Relaxed structures: MnCo3

The crystal structure of MnCo3 was changed from R-3m to P63/mmc, I4/mmm or Pmmn. The composition was held, and the atoms and the lattice relaxed within each structure's symmetry.

MnCo3 (R-3m), spin-polarized, relaxed in r2SCAN (VASP):
{"group": "R-3m", "cell": {"a": 5.03, "c": 19.156}, "sites": [["Co", "9e", 0, 0.5, 0], ["Co", "18h", 0.0001, 0.5001, 0.2228], ["Mn", "3a", 0, 0, 0], ["Mn", "6c", 0, 0, 0.2227]]}

MnCo3 (R-3m), spin-polarized, relaxed in PBEsol (Quantum ESPRESSO):
{"group": "R-3m", "cell": {"a": 4.859, "c": 17.626}, "sites": [["Co", "9e", 0, 0.5, 0], ["Co", "18h", 0.001, 0.5005, 0.7781], ["Mn", "3a", 0, 0, 0], ["Mn", "6c", 0, 0, 0.2201]]}

MnCo3 (R-3m), spin-polarized, relaxed in GAM (VASP):
{"group": "R-3m", "cell": {"a": 5.124, "c": 19.066}, "sites": [["Co", "9e", 0, 0.5, 0], ["Co", "18h", 0.0039, 0.5019, 0.2222], ["Mn", "3a", 0, 0, 0], ["Mn", "6c", 0, 0, 0.2226]]}

MnCo3 (P63/mmc), spin-polarized, relaxed in r2SCAN (VASP):
{"group": "P6_3/mmc", "cell": {"a": 4.99, "c": 4.299}, "sites": [["Co", "6h", 0.1659, 0.3318, 0.75], ["Mn", "2c", "1/3", "2/3", 0.25]]}

MnCo3 (P63/mmc), spin-polarized, relaxed in GAM (VASP):
{"group": "P6_3/mmc", "cell": {"a": 5.117, "c": 4.259}, "sites": [["Co", "6h", 0.1644, 0.3289, 0.75], ["Mn", "2c", "1/3", "2/3", 0.25]]}
